Crystal record: NaGdC4 (Cm)

This crystal was derived from NaLuC4 (Cm; itself made from CaC2 by substitution) by replacing Lu by Gd.

Method
VASP relaxed the cell in PBEsol, with PBE PAW potentials (C, Na_pv, Gd), a 520 eV cutoff, Gaussian smearing of 0.02 eV, at least 30 steps in each loop of a response to a field. A copy was also relaxed with the machine-learned potential PET-OMat-S.

Computing times, on virtual CPUs of a shared server
Method | k-points | One run
PBEsol (VASP) | 7×7×4 | 10 min on 2 CPUs
r2SCAN (VASP) | 7×7×4 | 27 min on 2 CPUs
PET-OMat-S | n/a | under 1 s on 1 CPU
One run is the wall time to compute the 6-atom cell from scratch, at fixed geometry with those k-points, plus any analysis of its bands, orbitals and charges, which differs between methods.

A machine-learned potential finds that this structure, once disturbed, distorts and gains at least 9 meV per atom. The formation energy's elemental references include diamond-cubic C. PBEsol: Without U the 4f levels lie too near the Fermi level. The spins were started parallel, and another order may lie lower.

Structure
{"space_group": "Cm (No. 8)", "abc_angstrom": [7.87, 3.798, 6.764], "angles": [90, 107.89, 90], "sites": [["C", "2a", 0.0906, 0, 0.5751], ["C", "2a", 0.9264, 0, 0.4753], ["C", "2a", 0.4234, 0, 0.0066], ["C", "2a", 0.5575, 0, 0.942], ["Na", "2a", 0.2175, 0, 0.2424], ["Gd", "2a", 0.7846, 0, 0.7586]]}

Properties
Method | Band gap (eV) | Formation energy (eV/atom) | Spin moment per atom (μB) | Volume per atom (Å³)
PBEsol | 1.92 | 0.331 | 1.17 | 16.03
PET-OMat-S | n/a | 0.173 | n/a | 16.69

In PBEsol the valence edge is mainly C p; the conduction edge is mainly Gd f and C p.

Stability
At 0 K, PET-OMat-S finds it unstable against strain. In PBEsol it is unstable against its elements.